Relaxed structures: Si

In pure Si, every Si atom was replaced by C, Ge or Sn. Each began in the structure of Si, and the atoms and the lattice relaxed within its symmetry.

Si (C2/m), relaxed in r2SCAN (VASP):
{"group": "C2/m", "cell": {"a": 10.713, "b": 3.839, "c": 6.537, "beta": 106.13}, "sites": [["Si", "4i", 0.0173, 0, 0.1842], ["Si", "4i", 0.0605, 0.5, 0.6836], ["Si", "4i", 0.2381, 0, 0.3899]]}

Si (C2/m), relaxed in PBEsol (GPAW):
{"group": "C2/m", "cell": {"a": 10.714, "b": 3.839, "c": 6.537, "beta": 106.1}, "sites": [["Si", "4i", 0.0172, 0, 0.1844], ["Si", "4i", 0.0606, 0.5, 0.6832], ["Si", "4i", 0.2377, 0, 0.39]]}

Si (C2/m), relaxed in BEEF-vdW (VASP):
{"group": "C2/m", "cell": {"a": 10.743, "b": 3.854, "c": 6.561, "beta": 106.28}, "sites": [["Si", "4i", 0.0169, 0, 0.1841], ["Si", "4i", 0.0607, 0.5, 0.6838], ["Si", "4i", 0.2379, 0, 0.39]]}

Si (C2/m), relaxed in vdW-DF2 (SIESTA):
{"group": "C2/m", "cell": {"a": 10.982, "b": 3.937, "c": 6.692, "beta": 106.44}, "sites": [["Si", "4i", 0.0162, 0, 0.1835], ["Si", "4i", 0.0614, 0.5, 0.6849], ["Si", "4i", 0.2378, 0, 0.3896]]}

C (C2/m), relaxed in r2SCAN (VASP):
{"group": "C2/m", "cell": {"a": 7.045, "b": 2.515, "c": 4.283, "beta": 105.43}, "sites": [["C", "4i", 0.0179, 0, 0.1829], ["C", "4i", 0.0599, 0.5, 0.6847], ["C", "4i", 0.2409, 0, 0.3901]]}

C (C2/m), relaxed in PBEsol (GPAW):
{"group": "C2/m", "cell": {"a": 7.03, "b": 2.508, "c": 4.274, "beta": 105.45}, "sites": [["C", "4i", 0.0181, 0, 0.1831], ["C", "4i", 0.0599, 0.5, 0.6847], ["C", "4i", 0.2408, 0, 0.3901]]}

C (C2/m), relaxed in BEEF-vdW (VASP):
{"group": "C2/m", "cell": {"a": 7.054, "b": 2.521, "c": 4.294, "beta": 105.48}, "sites": [["C", "4i", 0.0178, 0, 0.1829], ["C", "4i", 0.06, 0.5, 0.6848], ["C", "4i", 0.2409, 0, 0.3903]]}

C (C2/m), relaxed in vdW-DF2 (SIESTA):
{"group": "C2/m", "cell": {"a": 7.21, "b": 2.579, "c": 4.388, "beta": 105.48}, "sites": [["C", "4i", 0.0176, 0, 0.1826], ["C", "4i", 0.0599, 0.5, 0.6848], ["C", "4i", 0.2409, 0, 0.3905]]}

Ge (C2/m), relaxed in r2SCAN (VASP):
{"group": "C2/m", "cell": {"a": 11.172, "b": 4.018, "c": 6.816, "beta": 106.19}, "sites": [["Ge", "4i", 0.0162, 0, 0.1839], ["Ge", "4i", 0.0612, 0.5, 0.6842], ["Ge", "4i", 0.2372, 0, 0.3897]]}

Ge (C2/m), relaxed in PBEsol (GPAW):
{"group": "C2/m", "cell": {"a": 11.179, "b": 4.025, "c": 6.828, "beta": 106.13}, "sites": [["Ge", "4i", 0.016, 0, 0.184], ["Ge", "4i", 0.0612, 0.5, 0.6836], ["Ge", "4i", 0.2367, 0, 0.3899]]}

Ge (C2/m), relaxed in BEEF-vdW (VASP):
{"group": "C2/m", "cell": {"a": 11.391, "b": 4.104, "c": 6.967, "beta": 106.2}, "sites": [["Ge", "4i", 0.0159, 0, 0.1837], ["Ge", "4i", 0.0611, 0.5, 0.6838], ["Ge", "4i", 0.2371, 0, 0.3902]]}

Ge (C2/m), relaxed in vdW-DF2 (SIESTA):
{"group": "C2/m", "cell": {"a": 11.796, "b": 4.242, "c": 7.225, "beta": 106.64}, "sites": [["Ge", "4i", 0.0138, 0, 0.1817], ["Ge", "4i", 0.0629, 0.5, 0.6852], ["Ge", "4i", 0.2358, 0, 0.3879]]}

Sn (C2/m), relaxed in r2SCAN (VASP):
{"group": "C2/m", "cell": {"a": 12.905, "b": 4.646, "c": 7.895, "beta": 106.32}, "sites": [["Sn", "4i", 0.0152, 0, 0.1838], ["Sn", "4i", 0.0618, 0.5, 0.6835], ["Sn", "4i", 0.236, 0, 0.3898]]}

Sn (C2/m), relaxed in PBEsol (GPAW):
{"group": "C2/m", "cell": {"a": 12.802, "b": 4.615, "c": 7.852, "beta": 106.27}, "sites": [["Sn", "4i", 0.0146, 0, 0.1836], ["Sn", "4i", 0.062, 0.5, 0.683], ["Sn", "4i", 0.2354, 0, 0.3897]]}

Sn (C2/m), relaxed in BEEF-vdW (VASP):
{"group": "C2/m", "cell": {"a": 13.196, "b": 4.749, "c": 8.111, "beta": 106.63}, "sites": [["Sn", "4i", 0.0133, 0, 0.1827], ["Sn", "4i", 0.0629, 0.5, 0.6833], ["Sn", "4i", 0.2348, 0, 0.389]]}

Sn (C2/m), relaxed in vdW-DF2 (SIESTA):
{"group": "C2/m", "cell": {"a": 13.677, "b": 4.882, "c": 8.377, "beta": 107.58}, "sites": [["Sn", "4i", 0.0094, 0, 0.1807], ["Sn", "4i", 0.0662, 0.5, 0.6847], ["Sn", "4i", 0.2324, 0, 0.3865]]}
